Relaxed structures: In2CO

A uniaxial stress strained In2CO along [0001]. Positive strain is tensile. Indices refer to the conventional cell of the ordered crystal (R-3m). On the cubic axes of the simpler crystal in which C and O aren't told apart, [0001] is of the type <111>. The atoms and the rest of the lattice relaxed, so that the only stress is the imposed one.

In2CO (R-3m), -0.8% uniaxial strain along [0001], relaxed in PBE (VASP):
{"group": "R-3m", "cell": {"a": 3.434, "c": 16.396}, "sites": [["C", "3b", 0, 0, 0.5], ["In", "6c", 0, 0, 0.2434], ["O", "3a", 0, 0, 0]]}

In2CO (R-3m), -1.6% uniaxial strain along [0001], relaxed in PBE (VASP):
{"group": "R-3m", "cell": {"a": 3.44, "c": 16.264}, "sites": [["C", "3b", 0, 0, 0.5], ["In", "6c", 0, 0, 0.2434], ["O", "3a", 0, 0, 0]]}

In2CO (R-3m), -2.4% uniaxial strain along [0001], relaxed in PBE (VASP):
{"group": "R-3m", "cell": {"a": 3.446, "c": 16.132}, "sites": [["C", "3b", 0, 0, 0.5], ["In", "6c", 0, 0, 0.2435], ["O", "3a", 0, 0, 0]]}

In2CO (R-3m), -2.4% uniaxial strain along [0001], other dimensions held, relaxed in PBE (VASP):
{"group": "R-3m", "cell": {"a": 3.428, "c": 16.132}, "sites": [["C", "3b", 0, 0, 0.5], ["In", "6c", 0, 0, 0.2435], ["O", "3a", 0, 0, 0]]}
